Relaxed structures: Ag2CuSn

The amount of Au in Ag2CuSn was varied, by putting it in place of one Cu atom in cells of 32 and 16 atoms. In each cell the atoms and the lattice relaxed.

Ag2CuSn (Pmm2), relaxed in r2SCAN:
{"group": "Pmm2", "cell": {"a": 4.632, "b": 5.988, "c": 4.995}, "sites": [["Ag", "1b", 0, 0.5, 0.3233], ["Ag", "1c", 0.5, 0, 0.6801], ["Ag", "2h", 0.5, 0.2488, 0.1615], ["Cu", "2g", 0, 0.2511, 0.8317], ["Sn", "1a", 0, 0, 0.3262], ["Sn", "1d", 0.5, 0.5, 0.684]]}

Au substituting for Cu in Ag2CuSn (Pmm2), 12.5% Au, relaxed in r2SCAN:
32
Lattice="-4.6551 -5.9704 -5.0518 4.6551 5.9593 -5.0388 4.6551 -5.9593 5.0388" pbc="T T T"
Sn 0 -0.021 -8.469
Ag 2.388 -0.02 -6.676
Sn 2.398 2.999 -6.672
Sn -2.308 -2.991 -6.638
Sn 2.308 -2.991 -6.638
Cu 0 -4.572 -5.901
Cu 0 -1.47 -5.912
Ag 2.323 -1.472 -4.252
Ag -2.336 -4.493 -4.24
Ag 2.336 -4.493 -4.24
Ag 2.37 1.478 -4.211
Ag 0 -2.996 -3.527
Ag 4.655 -2.965 -3.48
Sn 0 -5.967 -3.397
Sn 4.655 -0.023 -3.357
Ag 4.655 2.985 -3.383
Sn 0 -0.033 -3.327
Ag 2.268 -5.979 -1.638
Sn 2.258 -2.96 -1.633
Ag 2.318 -0.005 -1.603
Ag 6.992 -0.005 -1.603
Cu 0 -10.42 -0.86
Au 4.655 -4.427 -0.862
Cu 0 -7.461 -0.846
Cu 0 -4.455 -0.838
Cu 0 -1.515 -0.808
Cu 4.655 -1.439 -0.827
Ag 2.332 -7.431 0.787
Ag 2.285 -4.481 0.828
Ag 2.34 -1.505 0.804
Ag 6.97 -1.505 0.804
Ag 4.655 -2.975 1.706

Au substituting for Cu in Ag2CuSn (Pmm2), 12.5% Au, relaxed in PBEsol:
32
Lattice="-4.6181 -5.8847 -5.0189 4.6181 5.8706 -5.0021 4.6181 -5.8706 5.0021" pbc="T T T"
Sn 0 -0.024 -8.391
Sn -2.292 -2.948 -6.614
Sn 2.292 -2.948 -6.614
Ag 2.366 -0.021 -6.631
Sn 2.374 2.952 -6.643
Cu 0 -4.464 -5.855
Cu 0 -1.461 -5.859
Ag -2.316 -4.427 -4.218
Ag 2.316 -4.427 -4.218
Ag 2.305 -1.453 -4.226
Ag 2.349 1.454 -4.186
Ag 0 -2.952 -3.486
Ag 4.618 -2.929 -3.455
Sn 0 -5.881 -3.368
Ag 4.618 2.939 -3.37
Sn 0 -0.03 -3.288
Sn 4.618 -0.024 -3.32
Ag 2.252 -5.891 -1.629
Sn 2.244 -2.918 -1.64
Ag 2.31 -0.002 -1.593
Ag 6.926 -0.002 -1.593
Cu 0 -10.276 -0.849
Cu 0 -7.349 -0.836
Cu 0 -4.397 -0.828
Au 4.618 -4.372 -0.85
Cu 0 -1.484 -0.8
Cu 4.618 -1.45 -0.816
Ag 2.313 -7.324 0.777
Ag 2.269 -4.416 0.816
Ag 2.32 -1.48 0.793
Ag 6.916 -1.48 0.793
Ag 4.618 -2.931 1.689

Au substituting for Cu in Ag2CuSn (Pmm2), 25% Au, relaxed in r2SCAN:
16
Lattice="-4.6747 -0.0031 -5.0523 4.6747 -0.0031 -5.0523 4.6747 -5.9986 -0.0036" pbc="T T T"
Sn 0 -0.024 -8.515
Sn 2.296 -2.979 -6.662
Ag -2.427 -0.019 -6.666
Ag 2.427 -0.019 -6.666
Au 4.675 -4.549 -5.938
Cu 0 -4.394 -5.891
Cu 4.675 -1.607 -5.882
Cu 0 -1.48 -5.887
Ag 2.304 -4.509 -4.213
Ag 7.046 -4.509 -4.213
Ag -2.338 -1.494 -4.246
Ag 2.338 -1.494 -4.246
Ag 0 -2.972 -3.473
Ag 4.675 -2.993 -3.39
Sn 0 -0.024 -3.362
Sn 2.379 -2.976 -1.609

Au substituting for Cu in Ag2CuSn (Pmm2), 25% Au, relaxed in PBEsol:
16
Lattice="-4.6368 -0.0077 -5.0106 4.6368 -0.0077 -5.0106 4.6368 -5.9149 -0.009" pbc="T T T"
Sn 0 -0.034 -8.419
Sn 2.274 -2.943 -6.627
Ag -2.39 -0.022 -6.613
Ag 2.39 -0.022 -6.613
Au 4.637 -4.463 -5.883
Cu 0 -4.38 -5.846
Cu 4.637 -1.559 -5.832
Cu 0 -1.462 -5.834
Ag 2.288 -4.453 -4.186
Ag 6.986 -4.453 -4.186
Ag -2.317 -1.479 -4.216
Ag 2.317 -1.479 -4.216
Ag 0 -2.943 -3.453
Ag 4.637 -2.957 -3.369
Sn 0 -0.028 -3.314
Sn 2.363 -2.935 -1.616
